Relaxed structures: Ga3Al3As2PSb3

Films of Ga3Al3As2PSb3 with (10-10) faces were cut to different thicknesses. Each has the bulk's composition, and bare surfaces. Indices refer to the conventional cell of the ordered crystal (P31m). On the hexagonal axes of the simpler crystal in which P and As aren't told apart, (10-10) is of the type {11-20}. The in-plane lattice was held at the bulk's, and all atoms relaxed.

The (10-10) surface of Ga3Al3As2PSb3 (P31m), 6.3 Å film, relaxed in PBE (VASP):
12
Lattice="7.2395 0 0 0 6.9059 0 0 0 17.1797" pbc="T T F"
Sb 2.635 2.551 6.147
As 7.148 6.021 6.4
Ga 0.357 3.661 6.862
Al 2.071 0.081 7.035
Sb 5.935 2.466 8.59
Ga 3.411 3.497 8.59
P 3.615 5.956 8.59
Al 6.053 6.613 8.59
Al 2.071 0.081 10.145
Ga 0.357 3.661 10.318
As 7.148 6.021 10.78
Sb 2.635 2.551 11.033

The (10-10) surface of Ga3Al3As2PSb3 (P31m), 12.5 Å film, relaxed in PBE (VASP):
24
Lattice="7.2395 0 0 0 6.9059 0 0 0 23.4492" pbc="T T F"
Sb 2.613 2.573 6.028
As 7.211 6.069 6.564
Ga 0.432 3.703 6.936
Al 2.087 0.214 7.2
Ga 3.517 3.585 8.359
Sb 5.952 2.521 8.551
P 3.631 5.999 8.647
Al 5.988 6.703 8.634
Sb 2.402 2.52 10.548
Al 2.433 6.706 10.644
Ga 7.181 3.48 10.717
As 7.229 5.989 10.715
Ga 3.561 3.48 12.733
As 3.609 5.989 12.734
Al 6.053 6.706 12.806
Sb 6.022 2.52 12.901
P 0.011 5.999 14.803
Al 2.368 6.703 14.815
Sb 2.332 2.521 14.899
Ga 7.137 3.585 15.09
Al 5.707 0.214 16.249
Ga 4.051 3.703 16.513
As 3.591 6.069 16.885
Sb 6.233 2.573 17.421

The (10-10) surface of Ga3Al3As2PSb3 (P31m), 18.8 Å film, relaxed in PBE (VASP):
36
Lattice="7.2395 0 0 0 6.9059 0 0 0 29.7188" pbc="T T F"
Sb 2.643 2.591 6.028
As 7.229 6.103 6.597
Ga 0.455 3.727 6.901
Al 2.105 0.248 7.239
Ga 3.532 3.611 8.363
Sb 5.963 2.538 8.485
P 3.639 6.023 8.701
Al 6.002 6.724 8.671
Sb 2.415 2.541 10.543
Ga 7.2 3.506 10.63
Al 2.433 6.729 10.7
As 7.229 6.009 10.762
Ga 3.58 3.499 12.722
Sb 6.018 2.527 12.77
As 3.603 6.004 12.812
Al 6.043 6.731 12.862
Sb 2.364 2.533 14.859
Ga 7.205 3.599 14.859
P 7.216 6.006 14.859
Al 2.306 6.737 14.859
Sb 6.018 2.527 16.949
As 3.603 6.004 16.907
Al 6.043 6.731 16.857
Ga 3.58 3.499 16.997
As 7.229 6.009 18.957
Al 2.433 6.729 19.019
Ga 7.2 3.506 19.089
Sb 2.415 2.541 19.176
P 3.639 6.023 21.017
Al 6.002 6.724 21.048
Sb 5.963 2.538 21.234
Ga 3.532 3.611 21.356
Al 2.105 0.248 22.479
Ga 0.455 3.727 22.818
As 7.229 6.103 23.122
Sb 2.643 2.591 23.691
